Monoclinic Au4Ag5In from first principles

The starting structure is a calculated one from the Alexandria database (agm006025362).

The geometry is from r2SCAN (our DFT code, 500 eV cutoff) under symmetry constraints. Values from PBEsol (our DFT code) and the machine-learned potential SevenNet-l3i5 follow a separate relaxation.

Computing times, on virtual CPUs of a shared AMD EPYC server
Method | k-points | One run
r2SCAN (our DFT code) | 8×8×5 | 1.7 min on 2 CPUs
r2SCAN (VASP) | 8×8×5 | not given
PBEsol (our DFT code) | 8×8×5 | 1.8 min on 1 CPU
r2SCAN+D3(BJ)-ATM (our DFT code) | 8×8×5 | 89 s on 1 CPU
HSE06 (our DFT code) | 8×8×5 | 81 s on 12 CPUs
HSE12 (our DFT code) | 8×8×5 | 74 s on 12 CPUs
SevenNet-l3i5 | n/a | under 1 s on 1 CPU
One run is the wall time to compute the 10-atom cell from scratch, at fixed geometry with those k-points, plus any analysis of its bands, orbitals and charges, which differs between methods.

The density of states is a broadened average over interpolated bands, and can be 20% or more from the value at the Fermi level itself.

The crystal is monoclinic (C2/m). Its primitive cell in POSCAR format:
Au4Ag5In
1.0
7.4563 -2.0863 -0.0218
7.4563 2.0863 -0.0218
-1.2337 0 5.7123
Ag In Au
5 1 4
Direct
0 0 0
0.202 0.202 0.097
0.798 0.798 0.903
0.3974 0.3974 0.7114
0.6026 0.6026 0.2886
0 0 0.5
0.1992 0.1992 0.5941
0.8008 0.8008 0.4059
0.4012 0.4012 0.2044
0.5988 0.5988 0.7956

At 0 K, PBEsol finds no imaginary vibration at the zone centre.

Property | r2SCAN | PBEsol | SevenNet-l3i5
Formation energy (eV/atom) | −0.101 | −0.089 | −0.086
Volume per atom (Å³) | 17.76 | 17.17 | 18.40
Bulk modulus (GPa) | n/a | 134 | 104
Density of states at E_F (states/eV per atom) | 0.24 | 0.25 | n/a
Shear modulus (GPa) | n/a | 27 | 14
Debye temperature from elasticity (K) | n/a | 181 | 132
Highest phonon at Γ (cm⁻¹) | n/a | 161 | 146

It has no band gap in r2SCAN. It has none in HSE06 or HSE12 either. With 10×10×7 k-points in place of 8×8×5, r2SCAN gives a density of states at E_F of 0.27 states/eV per atom.